Relaxed structures: CaO

In CaO, one Ca atom in 16 was replaced by Ru or Te. All runs used one cell of 32 atoms, in which the atoms and the lattice relaxed.

CaO (Fm-3m), relaxed in HISS:
{"group": "Fm-3m", "cell": {"a": 4.785}, "sites": [["Ca", "4a", 0, 0, 0], ["O", "4b", 0, 0, 0.5]]}

Ru substituting for Ca in CaO (Fm-3m), 1 in 16, relaxed in HSE06:
{"group": "Im-3m", "cell": {"a": 9.509}, "sites": [["Ca", "6b", 0, 0, 0.5], ["Ca", "24h", 0, 0.2469, 0.2469], ["O", "8c", 0.25, 0.25, 0.25], ["O", "12d", 0, 0.25, 0.5], ["O", "12e", 0, 0, 0.2417], ["Ru", "2a", 0, 0, 0]]}

Ru substituting for Ca in CaO (Fm-3m), 1 in 16, relaxed in PBEsol:
{"group": "Im-3m", "cell": {"a": 9.44}, "sites": [["Ca", "6b", 0, 0, 0.5], ["Ca", "24h", 0, 0.2468, 0.2468], ["O", "8c", 0.25, 0.25, 0.25], ["O", "12d", 0, 0.25, 0.5], ["O", "12e", 0, 0, 0.241], ["Ru", "2a", 0, 0, 0]]}

Ru substituting for Ca in CaO (Fm-3m), 1 in 16, relaxed in r2SCAN:
{"group": "Im-3m", "cell": {"a": 9.505}, "sites": [["Ca", "6b", 0, 0, 0.5], ["Ca", "24h", 0, 0.247, 0.247], ["O", "8c", 0.25, 0.25, 0.25], ["O", "12d", 0, 0.25, 0.5], ["O", "12e", 0, 0, 0.2425], ["Ru", "2a", 0, 0, 0]]}

Ru substituting for Ca in CaO (Fm-3m), 1 in 16, relaxed in HISS:
{"group": "Im-3m", "cell": {"a": 9.488}, "sites": [["Ca", "6b", 0, 0, 0.5], ["Ca", "24h", 0, 0.2471, 0.2471], ["O", "8c", 0.25, 0.25, 0.25], ["O", "12d", 0, 0.25, 0.5], ["O", "12e", 0, 0, 0.2417], ["Ru", "2a", 0, 0, 0]]}

Te substituting for Ca in CaO (Fm-3m), 1 in 16, spin-polarized, relaxed in HSE06 (doubtful: the run may have ended in a false, metastable or unconverged electronic or spin state):
{"group": "I4/mmm", "cell": {"a": 9.777, "c": 9.475}, "sites": [["Ca", "2a", 0, 0, 0], ["Ca", "4c", 0, 0.5, 0], ["Ca", "8h", 0.2492, 0.2492, 0], ["Ca", "16n", 0, 0.2536, 0.2515], ["O", "4d", 0, 0.5, 0.25], ["O", "4e", 0, 0, 0.2595], ["O", "8f", 0.25, 0.25, 0.25], ["O", "8i", 0, 0.2439, 0], ["O", "8j", 0, 0.2737, 0.5], ["Te", "2b", 0, 0, 0.5]]}

Te substituting for Ca in CaO (Fm-3m), 1 in 16, spin-polarized, relaxed in PBEsol (doubtful: the run may have ended in a false, metastable or unconverged electronic or spin state):
{"group": "I4/mmm", "cell": {"a": 9.706, "c": 9.433}, "sites": [["Ca", "2a", 0, 0, 0], ["Ca", "4c", 0, 0.5, 0], ["Ca", "8h", 0.2494, 0.2494, 0], ["Ca", "16n", 0, 0.2533, 0.2511], ["O", "4d", 0, 0.5, 0.25], ["O", "4e", 0, 0, 0.2562], ["O", "8f", 0.25, 0.25, 0.25], ["O", "8i", 0, 0.2446, 0], ["O", "8j", 0, 0.2739, 0.5], ["Te", "2b", 0, 0, 0.5]]}

Te substituting for Ca in CaO (Fm-3m), 1 in 16, spin-polarized, relaxed in r2SCAN (doubtful: the run may have ended in a false, metastable or unconverged electronic or spin state):
{"group": "I4/mmm", "cell": {"a": 9.769, "c": 9.479}, "sites": [["Ca", "2a", 0, 0, 0], ["Ca", "4c", 0, 0.5, 0], ["Ca", "8h", 0.2493, 0.2493, 0], ["Ca", "16n", 0, 0.2535, 0.2512], ["O", "4d", 0, 0.5, 0.25], ["O", "4e", 0, 0, 0.2567], ["O", "8f", 0.25, 0.25, 0.25], ["O", "8i", 0, 0.2444, 0], ["O", "8j", 0, 0.2744, 0.5], ["Te", "2b", 0, 0, 0.5]]}

Te substituting for Ca in CaO (Fm-3m), 1 in 16, spin-polarized, relaxed in HISS (doubtful: the run may have ended in a false, metastable or unconverged electronic or spin state):
{"group": "I4/mmm", "cell": {"a": 9.75, "c": 9.45}, "sites": [["Ca", "2a", 0, 0, 0], ["Ca", "4c", 0, 0.5, 0], ["Ca", "8h", 0.2492, 0.2492, 0], ["Ca", "16n", 0, 0.2537, 0.2514], ["O", "4d", 0, 0.5, 0.25], ["O", "4e", 0, 0, 0.2608], ["O", "8f", 0.25, 0.25, 0.25], ["O", "8i", 0, 0.2439, 0], ["O", "8j", 0, 0.2734, 0.5], ["Te", "2b", 0, 0, 0.5]]}
